Relaxed structures: ZrPtSe4

Sheets with different numbers of (100) layers were taken from layered ZrPtSe4, stacked as in the bulk. Indices refer to the conventional cell of the ordered crystal (P2/m). On the hexagonal axes of the simpler crystal in which Pt and Zr aren't told apart, (100) is of the type {0001}. Each sheet stands free in vacuum, and its atoms and in-plane lattice relaxed.

A sheet of ZrPtSe4 (P2/m), 1 layer, unstable to distortion according to a learned potential, relaxed in PBE+D3(BJ):
6
Lattice="3.7347 0 0 0 6.0742 0 0 0 16.2695" pbc="T T F"
Se 0 1.999 6.506
Se 1.867 5.247 6.61
Pt 0 0 8.135
Zr 1.867 3.037 8.135
Se 1.867 0.827 9.66
Se 0 4.075 9.763

A sheet of ZrPtSe4 (P2/m), 2 layers, relaxed in PBE+D3(BJ) (doubtful: the cells may differ in a second way, such as a distortion that only some of them made, so their differences needn't come from the stated change):
12
Lattice="3.7204 0 0 0 6.0841 0 0 0 22.1359" pbc="T T F"
Se 1.86 5.142 6.492
Se 0 1.938 6.779
Pt 0 5.87 8.135
Zr 1.86 3.278 8.257
Se 1.86 0.783 9.507
Se 0 4 9.991
Se 0 1.77 12.145
Se 1.86 4.987 12.629
Zr 1.86 2.491 13.878
Pt 0 5.984 14.001
Se 0 3.831 15.357
Se 1.86 0.627 15.644

A sheet of ZrPtSe4 (P2/m), 3 layers, relaxed in PBE+D3(BJ) (doubtful: the cells may differ in a second way, such as a distortion that only some of them made, so their differences needn't come from the stated change):
18
Lattice="3.7316 0 0 0 6.0687 0 0 0 28.0022" pbc="T T F"
Se 1.866 5.059 6.473
Se 0 1.844 6.747
Pt 0 5.773 8.118
Zr 1.866 3.184 8.226
Se 1.866 0.706 9.484
Se 0 3.874 9.957
Se 0 1.689 12.362
Se 1.866 4.921 12.486
Zr 1.866 2.72 14.001
Pt 0 5.755 14.001
Se 1.866 0.519 15.516
Se 0 3.751 15.641
Se 0 1.566 18.046
Se 1.866 4.735 18.518
Zr 1.866 2.256 19.776
Pt 0 5.736 19.884
Se 0 3.596 21.255
Se 1.866 0.382 21.529

A sheet of ZrPtSe4 (P2/m), 4 layers, relaxed in PBE+D3(BJ) (doubtful: the cells may differ in a second way, such as a distortion that only some of them made, so their differences needn't come from the stated change):
24
Lattice="3.727 0 0 0 6.072 0 0 0 33.8685" pbc="T T F"
Se 1.864 4.916 6.418
Se 0 1.694 6.69
Pt 0 5.629 8.065
Zr 1.864 3.04 8.169
Se 1.864 0.569 9.426
Se 0 3.717 9.902
Se 1.864 4.824 12.385
Se 0 1.602 12.612
Pt 0 5.528 14.007
Zr 1.864 2.935 14.114
Se 1.864 0.459 15.379
Se 0 3.653 15.843
Se 0 1.476 18.026
Se 1.864 4.67 18.489
Zr 1.864 2.194 19.755
Pt 0 5.673 19.861
Se 0 3.527 21.256
Se 1.864 0.305 21.484
Se 0 1.412 23.967
Se 1.864 4.56 24.443
Zr 1.864 2.089 25.699
Pt 0 5.572 25.803
Se 0 3.435 27.179
Se 1.864 0.213 27.45
